Relaxed structures: K2La2SiC3O12

Biaxial strain was applied to K2La2SiC3O12 in the (001) plane. Positive strain is tensile. Indices refer to the conventional cell of the ordered crystal (Pm). The atoms and the rest of the lattice relaxed, so that the only stress is the imposed one.

K2La2SiC3O12 (Pm), +0.75% biaxial strain in the (001) plane, relaxed in PBEsol (VASP):
{"group": "Pm", "cell": {"a": 6.382, "b": 5.331, "c": 8.216, "beta": 90.35}, "sites": [["C", "1a", 0.1464, 0, 0.2672], ["C", "1a", 0.7089, 0, 0.2326], ["C", "1b", 0.2919, 0.5, 0.7347], ["K", "1a", 0.4995, 0, 0.5772], ["K", "1b", 0.4894, 0.5, 0.0926], ["La", "1a", 0.0277, 0, 0.9141], ["La", "1b", 0.9764, 0.5, 0.4014], ["O", "1a", 0.1195, 0, 0.4205], ["O", "1a", 0.7139, 0, 0.0752], ["O", "1b", 0.2822, 0.5, 0.5773], ["O", "1b", 0.8848, 0.5, 0.963], ["O", "2c", 0.153, 0.2101, 0.1854], ["O", "2c", 0.2981, 0.2892, 0.814], ["O", "2c", 0.7047, 0.211, 0.3114], ["O", "2c", 0.8514, 0.2488, 0.6741], ["Si", "1b", 0.845, 0.5, 0.7747]]}

K2La2SiC3O12 (Pm), +1.5% biaxial strain in the (001) plane, relaxed in PBEsol (VASP):
{"group": "Pm", "cell": {"a": 6.429, "b": 5.371, "c": 8.129, "beta": 90.47}, "sites": [["C", "1a", 0.1461, 0, 0.2694], ["C", "1a", 0.7103, 0, 0.2304], ["C", "1b", 0.2904, 0.5, 0.7326], ["K", "1a", 0.5016, 0, 0.5779], ["K", "1b", 0.487, 0.5, 0.0938], ["La", "1a", 0.0298, 0, 0.9122], ["La", "1b", 0.9742, 0.5, 0.3988], ["O", "1a", 0.1178, 0, 0.4238], ["O", "1a", 0.7162, 0, 0.0714], ["O", "1b", 0.2804, 0.5, 0.5736], ["O", "1b", 0.8857, 0.5, 0.9681], ["O", "2c", 0.1537, 0.2085, 0.1863], ["O", "2c", 0.2966, 0.2907, 0.8128], ["O", "2c", 0.7056, 0.2094, 0.3102], ["O", "2c", 0.8514, 0.2507, 0.6756], ["Si", "1b", 0.846, 0.5, 0.7779]]}

K2La2SiC3O12 (Pm), +2.25% biaxial strain in the (001) plane, relaxed in PBEsol (VASP):
{"group": "Pm", "cell": {"a": 6.477, "b": 5.41, "c": 8.026, "beta": 90.62}, "sites": [["C", "1a", 0.146, 0, 0.272], ["C", "1a", 0.7114, 0, 0.2278], ["C", "1b", 0.2889, 0.5, 0.73], ["K", "1a", 0.5042, 0, 0.5789], ["K", "1b", 0.4838, 0.5, 0.0953], ["La", "1a", 0.0325, 0, 0.9099], ["La", "1b", 0.9717, 0.5, 0.3954], ["O", "1a", 0.116, 0, 0.4278], ["O", "1a", 0.7186, 0, 0.067], ["O", "1b", 0.2786, 0.5, 0.5691], ["O", "1b", 0.8869, 0.5, 0.9744], ["O", "2c", 0.1546, 0.2069, 0.1875], ["O", "2c", 0.2954, 0.2923, 0.8114], ["O", "2c", 0.706, 0.2079, 0.3087], ["O", "2c", 0.8512, 0.2528, 0.6776], ["Si", "1b", 0.8469, 0.5, 0.7819]]}

K2La2SiC3O12 (Pm), +2.25% biaxial strain in the (001) plane, other dimensions held, relaxed in PBEsol (VASP):
{"group": "Pm", "cell": {"a": 6.477, "b": 5.41, "c": 8.294, "beta": 90.24}, "sites": [["C", "1a", 0.1463, 0, 0.2653], ["C", "1a", 0.7164, 0, 0.2343], ["C", "1b", 0.284, 0.5, 0.7356], ["K", "1a", 0.5014, 0, 0.5784], ["K", "1b", 0.4907, 0.5, 0.0931], ["La", "1a", 0.0257, 0, 0.9131], ["La", "1b", 0.9778, 0.5, 0.3998], ["O", "1a", 0.1248, 0, 0.4177], ["O", "1a", 0.7221, 0, 0.0783], ["O", "1b", 0.2726, 0.5, 0.5795], ["O", "1b", 0.8806, 0.5, 0.9612], ["O", "2c", 0.1506, 0.2074, 0.184], ["O", "2c", 0.2906, 0.2919, 0.8139], ["O", "2c", 0.7118, 0.2083, 0.3123], ["O", "2c", 0.8521, 0.2511, 0.6748], ["Si", "1b", 0.8472, 0.5, 0.7739]]}
